Relaxed structures: RhLiZnGa

A uniaxial stress strained RhLiZnGa along [001]. Positive strain is tensile. Indices refer to the conventional cell of the ordered crystal (Pm). The atoms and the rest of the lattice relaxed, so that the only stress is the imposed one.

RhLiZnGa (Pm), relaxed in PBEsol (GPAW):
{"group": "Pm", "cell": {"a": 4.93, "b": 4.199, "c": 5.303, "beta": 97.0}, "sites": [["Ga", "1a", 0.6928, 0, 0.0413], ["Ga", "1b", 0.3466, 0.5, 0.9695], ["Li", "1b", 0.3453, 0.5, 0.4778], ["Li", "1b", 0.8633, 0.5, 0.3268], ["Rh", "1a", 0.1983, 0, 0.1705], ["Rh", "1b", 0.8402, 0.5, 0.8238], ["Zn", "1a", 0.1044, 0, 0.6539], ["Zn", "1a", 0.6091, 0, 0.5365]]}

RhLiZnGa (Pm), +0.75% uniaxial strain along [001], relaxed in PBEsol (GPAW):
{"group": "Pm", "cell": {"a": 4.922, "b": 4.192, "c": 5.343, "beta": 97.13}, "sites": [["Ga", "1a", 0.6932, 0, 0.0405], ["Ga", "1b", 0.3464, 0.5, 0.9696], ["Li", "1b", 0.3444, 0.5, 0.4783], ["Li", "1b", 0.8615, 0.5, 0.326], ["Rh", "1a", 0.1993, 0, 0.1712], ["Rh", "1b", 0.84, 0.5, 0.8233], ["Zn", "1a", 0.1054, 0, 0.6546], ["Zn", "1a", 0.6097, 0, 0.5364]]}

RhLiZnGa (Pm), +1.5% uniaxial strain along [001], relaxed in PBEsol (GPAW):
{"group": "Pm", "cell": {"a": 4.915, "b": 4.185, "c": 5.383, "beta": 97.27}, "sites": [["Ga", "1a", 0.6938, 0, 0.04], ["Ga", "1b", 0.3463, 0.5, 0.9696], ["Li", "1b", 0.3436, 0.5, 0.4785], ["Li", "1b", 0.8595, 0.5, 0.3254], ["Rh", "1a", 0.2006, 0, 0.1718], ["Rh", "1b", 0.8399, 0.5, 0.8229], ["Zn", "1a", 0.1062, 0, 0.6552], ["Zn", "1a", 0.6101, 0, 0.5365]]}

RhLiZnGa (Pm), +2.25% uniaxial strain along [001], relaxed in PBEsol (GPAW):
{"group": "Pm", "cell": {"a": 4.909, "b": 4.177, "c": 5.423, "beta": 97.42}, "sites": [["Ga", "1a", 0.6947, 0, 0.0396], ["Ga", "1b", 0.3463, 0.5, 0.9695], ["Li", "1b", 0.3426, 0.5, 0.4786], ["Li", "1b", 0.8574, 0.5, 0.3249], ["Rh", "1a", 0.2021, 0, 0.1723], ["Rh", "1b", 0.8398, 0.5, 0.8225], ["Zn", "1a", 0.1069, 0, 0.6557], ["Zn", "1a", 0.6103, 0, 0.5369]]}

RhLiZnGa (Pm), +2.25% uniaxial strain along [001], other dimensions held, relaxed in PBEsol (GPAW):
{"group": "Pm", "cell": {"a": 4.932, "b": 4.199, "c": 5.423, "beta": 97.16}, "sites": [["Ga", "1a", 0.6956, 0, 0.0392], ["Ga", "1b", 0.346, 0.5, 0.9699], ["Li", "1b", 0.3429, 0.5, 0.4789], ["Li", "1b", 0.8586, 0.5, 0.325], ["Rh", "1a", 0.2025, 0, 0.1715], ["Rh", "1b", 0.84, 0.5, 0.8231], ["Zn", "1a", 0.105, 0, 0.6553], ["Zn", "1a", 0.6093, 0, 0.537]]}
